Crystal record: TiAgZnGa (Pmmm)

TiAgZnGa was modelled from TiAuZnGa (Pmmm) by replacing Au by Ag.

Structure relaxed by r2SCAN in our DFT code. Relaxed separately: PBEsol (our DFT code).

Computing times, on virtual CPUs of a shared AMD EPYC server
Method | k-points | One run
r2SCAN (our DFT code) | 10×10×10 | 64 s on 1 CPU
PBEsol (our DFT code) | 10×10×10 | 32 s on 1 CPU
r2SCAN+rVV10 (VASP) | 10×10×10 | not given
MS-B86bl (VASP) | 10×10×10 | not given
HSE06 (our DFT code) | 8×8×8 | 46 s on 4 CPUs
HSE12s (our DFT code) | 8×8×8 | 46 s on 4 CPUs
PBEsol+DMFT (w2dynamics) | 12×10×10 | not given
One run is the wall time to compute the 4-atom cell from scratch, at fixed geometry with those k-points, plus any analysis of its bands, orbitals and charges, which differs between methods. DMFT's k-points and times are for primitive cells, which can have fewer atoms, and one run covers its bands and all the iterations of its loop.

The plasma energy is the unscreened one, from the bands' slopes on the Fermi surface, which was sampled on a fine grid of its own, and not on the k-mesh. It is not the plasmon's energy, which is shifted by transitions between bands. Among metals that have been measured, Drude fits to optical data mostly come within 10% of such values for simple and noble metals. They are up to about 40% lower for transition metals and their compounds, and lower still for strongly correlated ones. The mean over directions is a root mean square. The product ρλ of resistivity and mean free path follows from the Fermi surface alone, which was sampled on a fine grid of its own, and not on the k-mesh. It assumes one mean free path λ for all electrons, and gives neither ρ nor λ by itself. The smaller it is, the less resistivity a thin film's or wire's surfaces add. As a guide to real films it is rough: among metals that have been measured, fits to resistivity against thickness match it for some, and are larger for most, at times tenfold. The mean over directions is a harmonic one.

The crystal is orthorhombic (Pmmm). Its primitive cell in extended XYZ format, in Å:
4
Lattice="3.6417 0 0 0 4.0346 0 0 0 4.2861" pbc="T T T"
Ti 0 0 0
Zn 1.821 0 2.143
Ga 1.821 2.017 0
Ag 0 2.017 2.143

Method | Formation energy (eV/atom) | Volume per atom (Å³) | Drude plasma energy (mean over directions), in eV | Resistivity times mean free path, ρλ (mean over directions), in 10⁻¹⁶ Ω m²
r2SCAN | −0.196 | 15.74 | 4.53 | 12.5
PBEsol | −0.227 | 15.40 | 4.49 | 11.7

It has no band gap in r2SCAN, and the states at the Fermi level are mainly Ti d. It has none in HSE06 or HSE12s either. Dynamical mean-field theory (PBEsol+DMFT in w2dynamics; U = 3.7 eV and J = 0.57 eV on Ti d) describes the paramagnet at 600 K. Such results depend on U and J. The paramagnet is a Fermi liquid. It has a mass enhancement of 1.2 and no large unscreened d moment.

At 0 K, PBEsol finds an imaginary vibration in a supercell of 576 atoms, which may only come from too few k-points.